Relaxed structures: CaZn2Sb2

Hydrostatic pressure was applied to CaZn2Sb2. The atoms and the lattice relaxed at each pressure.

CaZn2Sb2 (P-3m1), at 0.5 GPa, relaxed in r2SCAN (VASP):
{"group": "P-3m1", "cell": {"a": 4.432, "c": 7.439}, "sites": [["Ca", "1a", 0, 0, 0], ["Sb", "2d", "1/3", "2/3", 0.2586], ["Zn", "2d", "1/3", "2/3", 0.6331]]}

CaZn2Sb2 (P-3m1), at 0.5 GPa, relaxed in PBEsol (VASP):
{"group": "P-3m1", "cell": {"a": 4.404, "c": 7.315}, "sites": [["Ca", "1a", 0, 0, 0], ["Sb", "2d", "1/3", "2/3", 0.2559], ["Zn", "2d", "1/3", "2/3", 0.6327]]}

CaZn2Sb2 (P-3m1), at 1 GPa, relaxed in r2SCAN (VASP):
{"group": "P-3m1", "cell": {"a": 4.42, "c": 7.409}, "sites": [["Ca", "1a", 0, 0, 0], ["Sb", "2d", "1/3", "2/3", 0.258], ["Zn", "2d", "1/3", "2/3", 0.6327]]}

CaZn2Sb2 (P-3m1), at 1 GPa, relaxed in PBEsol (VASP):
{"group": "P-3m1", "cell": {"a": 4.392, "c": 7.286}, "sites": [["Ca", "1a", 0, 0, 0], ["Sb", "2d", "1/3", "2/3", 0.2552], ["Zn", "2d", "1/3", "2/3", 0.6325]]}

CaZn2Sb2 (P-3m1), at 2 GPa, relaxed in r2SCAN (VASP):
{"group": "P-3m1", "cell": {"a": 4.395, "c": 7.357}, "sites": [["Ca", "1a", 0, 0, 0], ["Sb", "2d", "1/3", "2/3", 0.2568], ["Zn", "2d", "1/3", "2/3", 0.6313]]}

CaZn2Sb2 (P-3m1), at 2 GPa, relaxed in PBEsol (VASP):
{"group": "P-3m1", "cell": {"a": 4.369, "c": 7.232}, "sites": [["Ca", "1a", 0, 0, 0], ["Sb", "2d", "1/3", "2/3", 0.254], ["Zn", "2d", "1/3", "2/3", 0.6321]]}
